NbCrN2 (P4/mmm)

NbCrN2 was modelled from NbVN2 (P4/mmm; itself made from NbN by substitution) by replacing V by Cr.

Method
Structure relaxed by PBEsol in the program VASP. Relaxed separately: the machine-learned potential MACE-MPA-0.

Computing times, on virtual CPUs of a shared server
Method | k-points | One run
PBEsol (VASP) | 11×11×8 | 2 min on 1 CPU
revTPSS (VASP) | 11×11×8 | 7.5 min on 1 CPU
MACE-MPA-0 | n/a | under 1 s on 1 CPU
One run is the wall time to compute the 4-atom cell from scratch, at fixed geometry with those k-points, plus any analysis of its bands, orbitals and charges, which differs between methods.

A machine-learned potential finds that this structure, once disturbed, distorts and gains at least 14 meV per atom. The density of states is a broadened average over interpolated bands, and can be 20% or more from the value at the Fermi level itself. The Fermi velocity is from interpolated bands, which at times puts it 10 to 20% too low. Bulk NbCrN2 was computed with parallel spins. At its relaxed geometry under PBEsol, the lower of two antiparallel starts ends about 80 meV per magnetic atom higher, and no other order was tried.

Properties
Property | PBEsol | MACE-MPA-0
Formation energy (eV/atom) | −0.883 | −0.649
Spin moment per atom (μB) | 0.58 | n/a
Volume per atom (Å³) | 9.66 | 10.03
Bulk modulus (GPa) | n/a | 227
Density of states at E_F (states/eV per atom) | 0.45 | n/a
Mean Fermi velocity (10⁵ m/s) | 6.0 | n/a

It has no band gap in PBEsol, and the states at the Fermi level are mainly Cr d and Nb d.

Stability
At 0 K, MACE-MPA-0 finds a vibration that is very soft or unstable.

Structure
data_NbCrN2
_symmetry_space_group_name_H-M 'P4/mmm'
_symmetry_Int_Tables_number 123
_cell_length_a 3.024
_cell_length_b 3.024
_cell_length_c 4.225
_cell_angle_alpha 90
_cell_angle_beta 90
_cell_angle_gamma 90
loop_
_atom_site_label
_atom_site_fract_x
_atom_site_fract_y
_atom_site_fract_z
N1 0 0 0
N2 0.5 0.5 0.5
Cr1 0.5 0.5 0
Nb1 0 0 0.5